Trigonal CrCo3S6 from first principles

This crystal was built from CrMn3S6 (R-3) by replacing Mn by Co.

The geometry is from PBEsol (GPAW, 650 eV cutoff) under symmetry constraints. Single-point runs followed with the hybrid HSE06 (VASP). Values from the machine-learned potential MACE-MPA-0 follow a separate relaxation.

Computing times, on virtual CPUs of a shared Intel Xeon server
Method | k-points | One run
PBEsol (GPAW) | 7×7×7 | 4.3 min on 8 CPUs
HSE06 (VASP) | 4×4×4 | not given
MACE-MPA-0 | n/a | under 1 s on 1 CPU
PBEsol+DMFT (w2dynamics) | 8×8×8 | not given
One run is the wall time to compute the 10-atom cell from scratch, at fixed geometry with those k-points, plus any analysis of its bands, orbitals and charges, which differs between methods. DMFT's k-points and times are for primitive cells, which can have fewer atoms, and one run covers its bands and all the iterations of its loop.

The formation energy's elemental references include the S8 molecule. The density of states is a broadened average over interpolated bands, and can be 20% or more from the value at the Fermi level itself. Bulk CrCo3S6 was computed with one antiparallel order, which can lower its symmetry. At its relaxed geometry under PBEsol, the parallel order ends within 15 meV per magnetic atom, so the true order is left open.

The crystal is trigonal (R-3). Its primitive cell in POSCAR format:
CrCo3S6
1.0
2.8826 1.6643 4.8943
-2.8826 1.6643 4.8943
0 -3.3286 4.8943
S Cr Co
6 1 3
Direct
0.7379 0.0894 0.4057
0.2621 0.9106 0.5943
0.0894 0.4057 0.7379
0.9106 0.5943 0.2621
0.4057 0.7379 0.0894
0.5943 0.2621 0.9106
0.5 0.5 0.5
0 0 0
0.6756 0.6756 0.6756
0.3244 0.3244 0.3244

Formation energy (eV/atom): MACE-MPA-0 gives −0.457
Spin moment per atom (μB): PBEsol gives 0.07, HSE06 gives 0.30
Volume per atom (Å³): PBEsol gives 14.09, MACE-MPA-0 gives 15.34
Bulk modulus (GPa): MACE-MPA-0 gives 76
Density of states at E_F (states/eV per atom): PBEsol gives 0.49

It has no band gap in PBEsol, and the states at the Fermi level are mainly Co d and Cr d. Dynamical mean-field theory (PBEsol+DMFT in w2dynamics; U = 7.3 eV and J = 0.88 eV on Co d; U = 4.5 eV and J = 0.7 eV on Cr d; a static U of 3 eV on S p) describes the paramagnet at 600 K. Such results depend on U and J, and some true Mott insulators stay metals. The paramagnet is a metal whose quasiparticles are damped, so its mass enhancement is rough. It has a mass enhancement of 2.1 and unscreened d moments of up to 1.4 μB.

At 0 K, MACE-MPA-0 finds no imaginary vibration in a supercell of 80 atoms.